Mg2AuN (R-3m)

This crystal was built from Ca2AuN (R-3m) by replacing Ca by Mg.

Method
The geometry is from r2SCAN (VASP, 520 eV cutoff) under symmetry constraints. Values from PBEsol (Quantum ESPRESSO) and the machine-learned potential PET-OMat-S follow a separate relaxation.

Computing times, on virtual CPUs of a shared Intel Xeon server
Method | k-points | One run
r2SCAN (VASP) | 14×14×14 | not given
PBEsol (Quantum ESPRESSO) | 14×14×14 | 2.1 min on 2 CPUs
MS2 (VASP) | 14×14×14 | not given
mTASK (VASP) | 14×14×14 | not given
HSE06 (VASP) | 8×8×8 | not given
PET-OMat-S | n/a | under 1 s on 1 CPU
One run is the wall time to compute the 4-atom cell from scratch, at fixed geometry with those k-points, plus any analysis of its bands, orbitals and charges, which differs between methods.

The Fermi velocity is from interpolated bands, which at times puts it 10 to 20% too low. The density of states is a broadened average over interpolated bands, and can be 20% or more from the value at the Fermi level itself.

Structure
The crystal is trigonal (R-3m). Its primitive cell in extended XYZ format, in Å:
4
Lattice="3.1919 0 0 -1.5959 -2.7642 0 0 1.8428 -6.5254" pbc="T T T"
N 1.596 0.921 -3.263
Mg 1.596 -0.921 -2.232
Mg 0 0 -4.293
Au 0 0 0

Properties
Property | r2SCAN | PBEsol | PET-OMat-S
Formation energy (eV/atom) | −0.696 | −0.596 | −0.591
Volume per atom (Å³) | 14.39 | 14.30 | 14.89
Bulk modulus (GPa) | n/a | 95 | 82
Density of states at E_F (states/eV per atom) | 0.17 | 0.18 | n/a
Shear modulus (GPa) | n/a | 37 | 38
Debye temperature from elasticity (K) | n/a | 304 | 309
Highest phonon at Γ (cm⁻¹) | n/a | 503 | 478
Mean Fermi velocity (10⁵ m/s) | 5.9 | 6.1 | n/a

It has no band gap in r2SCAN, and the states at the Fermi level are mainly Au s and Au d.

Stability
At 0 K, PBEsol finds no imaginary vibration at the zone centre.